Relaxed structures: Y2HfP3

In Y2HfP3, one Y atom in 8 was replaced by Ti, Sr or Er. All runs used one cell of 24 atoms, in which the atoms and the lattice relaxed.

Y2HfP3 (P-3m1), relaxed in PBEsol:
{"group": "P-3m1", "cell": {"a": 3.841, "c": 9.489}, "sites": [["Hf", "1a", 0, 0, 0], ["P", "1b", 0, 0, 0.5], ["P", "2d", "1/3", "2/3", 0.1513], ["Y", "2d", "1/3", "2/3", 0.6728]]}

Ti substituting for Y in Y2HfP3 (P-3m1), 1 in 8, relaxed in PBEsol:
{"group": "P3m1", "cell": {"a": 7.615, "c": 9.382}, "sites": [["Hf", "1b", "1/3", "2/3", 0.0087], ["Hf", "3d", 0.3315, 0.1657, 0.0025], ["P", "1a", 0, 0, 0.849], ["P", "1b", "1/3", "2/3", 0.5007], ["P", "1c", "2/3", "1/3", 0.1526], ["P", "3d", 0.1601, 0.3202, 0.1595], ["P", "3d", 0.3161, 0.158, 0.4904], ["P", "3d", 0.5003, 0.0005, 0.8493], ["Ti", "1a", 0, 0, 0.3237], ["Y", "1c", "2/3", "1/3", 0.6626], ["Y", "3d", 0.0008, 0.5004, 0.3262], ["Y", "3d", 0.1663, 0.3327, 0.673]]}

Ti substituting for Y in Y2HfP3 (P-3m1), 1 in 8, relaxed in r2SCAN:
{"group": "P3m1", "cell": {"a": 7.705, "c": 9.495}, "sites": [["Hf", "1b", "1/3", "2/3", 0.0081], ["Hf", "3d", 0.3309, 0.1654, 0.0029], ["P", "1a", 0, 0, 0.8497], ["P", "1b", "1/3", "2/3", 0.5008], ["P", "1c", "2/3", "1/3", 0.1518], ["P", "3d", 0.1604, 0.3208, 0.1583], ["P", "3d", 0.3175, 0.1587, 0.4909], ["P", "3d", 0.5002, 0.0004, 0.8501], ["Ti", "1a", 0, 0, 0.3235], ["Y", "1c", "2/3", "1/3", 0.6632], ["Y", "3d", 0.0008, 0.5004, 0.3265], ["Y", "3d", 0.1663, 0.3325, 0.6722]]}

Sr substituting for Y in Y2HfP3 (P-3m1), 1 in 8, relaxed in PBEsol:
{"group": "P3m1", "cell": {"a": 7.714, "c": 9.589}, "sites": [["Hf", "1b", "1/3", "2/3", 0.9954], ["Hf", "3d", 0.3334, 0.1667, 0.999], ["P", "1a", 0, 0, 0.8485], ["P", "1b", "1/3", "2/3", 0.4997], ["P", "1c", "2/3", "1/3", 0.1509], ["P", "3d", 0.1704, 0.3408, 0.1462], ["P", "3d", 0.3421, 0.1711, 0.5058], ["P", "3d", 0.5001, 0.0002, 0.8483], ["Sr", "1a", 0, 0, 0.3277], ["Y", "1c", "2/3", "1/3", 0.677], ["Y", "3d", 0.1664, 0.3329, 0.6718], ["Y", "3d", 0.5006, 0.0011, 0.3291]]}

Sr substituting for Y in Y2HfP3 (P-3m1), 1 in 8, relaxed in r2SCAN:
{"group": "P3m1", "cell": {"a": 7.81, "c": 9.706}, "sites": [["Hf", "1b", "1/3", "2/3", 0.9958], ["Hf", "3d", 0.3334, 0.1667, 0.9991], ["P", "1a", 0, 0, 0.8494], ["P", "1b", "1/3", "2/3", 0.4996], ["P", "1c", "2/3", "1/3", 0.1502], ["P", "3d", 0.1707, 0.3413, 0.1451], ["P", "3d", 0.3423, 0.1711, 0.506], ["P", "3d", 0.5001, 0.0002, 0.8492], ["Sr", "1a", 0, 0, 0.3277], ["Y", "1c", "2/3", "1/3", 0.6759], ["Y", "3d", 0.1663, 0.3326, 0.6712], ["Y", "3d", 0.5007, 0.0013, 0.3298]]}

Er substituting for Y in Y2HfP3 (P-3m1), 1 in 8, spin-polarized, relaxed in PBEsol:
{"group": "P3m1", "cell": {"a": 7.675, "c": 9.49}, "sites": [["Er", "1a", 0, 0, 0.3266], ["Hf", "1b", "1/3", "2/3", 0.0008], ["Hf", "3d", 0.3332, 0.1666, 0.0002], ["P", "1a", 0, 0, 0.8485], ["P", "1b", "1/3", "2/3", 0.5001], ["P", "1c", "2/3", "1/3", 0.1513], ["P", "3d", 0.1661, 0.3322, 0.1519], ["P", "3d", 0.3321, 0.166, 0.4995], ["P", "3d", 0.5, 0, 0.8487], ["Y", "1c", "2/3", "1/3", 0.6716], ["Y", "3d", 0.1666, 0.3333, 0.6724], ["Y", "3d", 0.5001, 0.0003, 0.3277]]}

Er substituting for Y in Y2HfP3 (P-3m1), 1 in 8, spin-polarized, relaxed in r2SCAN:
{"group": "P3m1", "cell": {"a": 7.767, "c": 9.608}, "sites": [["Er", "1a", 0, 0, 0.3274], ["Hf", "1b", "1/3", "2/3", 0.0005], ["Hf", "3d", 0.3332, 0.1666, 0.0002], ["P", "1a", 0, 0, 0.8494], ["P", "1b", "1/3", "2/3", 0.5], ["P", "1c", "2/3", "1/3", 0.1506], ["P", "3d", 0, 0.5, 0.8494], ["P", "3d", 0.1663, 0.3326, 0.1509], ["P", "3d", 0.3327, 0.1663, 0.4998], ["Y", "1c", "2/3", "1/3", 0.6715], ["Y", "3d", 0.1666, 0.3332, 0.672], ["Y", "3d", 0.5001, 0.0003, 0.3279]]}
